Crystal record: Hf2ZrTiC2N2 (Pm)

Hf2ZrTiC2N2 was derived from Hf2ZrTiN4 (Cm; itself made from ZrN by substitution) by making a 2 + 2 superlattice of N and C (100) planes (on the ordered crystal's own axes).

VASP relaxed the cell in r2SCAN, with PBE PAW potentials (C, N, Ti_sv, Zr_sv, Hf_pv), a 520 eV cutoff, Gaussian smearing of 0.1 eV. A copy was also relaxed with the machine-learned potential PET-MAD-S 1.6.

Computing times, on virtual CPUs of a shared Intel Xeon server
Method | k-points | One run
r2SCAN (VASP) | 11×6×3 | 2.3 min on 12 CPUs
PET-MAD-S 1.6 | n/a | under 1 s on 1 CPU
One run is the wall time to compute the 16-atom cell from scratch, at fixed geometry with those k-points, plus any analysis of its bands, orbitals and charges, which differs between methods.

The formation energy's elemental references include diamond-cubic C. The density of states is a broadened average over interpolated bands, and can be 20% or more from the value at the Fermi level itself.

The crystal is monoclinic (Pm). Its primitive cell in extended XYZ format, in Å:
16
Lattice="0 -3.2099 0 -5.5629 0 -0.0023 -1.8516 0 -10.4646" pbc="T T T"
C -6.435 -1.605 -5.3
C -3.761 0 -5.344
C -4.613 -1.605 -2.525
C -1.877 0 -2.533
N -7.377 0 -10.424
N -4.67 -1.605 -10.456
N -5.583 0 -7.892
N -2.755 -1.605 -7.872
Ti -4.642 -1.605 -6.473
Ti -3.7 0 -1.368
Zr -3.729 0 -9.131
Zr -2.79 -1.605 -3.928
Hf -6.462 -1.605 -9.188
Hf -5.555 0 -3.919
Hf -1.841 0 -6.546
Hf -0.94 -1.605 -1.302

Formation energy (eV/atom): r2SCAN gives −1.560, PET-MAD-S 1.6 gives −1.545
Volume per atom (Å³): r2SCAN gives 11.68, PET-MAD-S 1.6 gives 11.74
Bulk modulus (GPa): PET-MAD-S 1.6 gives 209
Density of states within 0.4 eV of E_F (states/eV per atom): r2SCAN gives 0.28

It has no band gap in r2SCAN, and the states at the Fermi level are mainly Ti d, Hf d and Zr d.

At 0 K, PET-MAD-S 1.6 finds no imaginary vibration in a supercell of 32 atoms.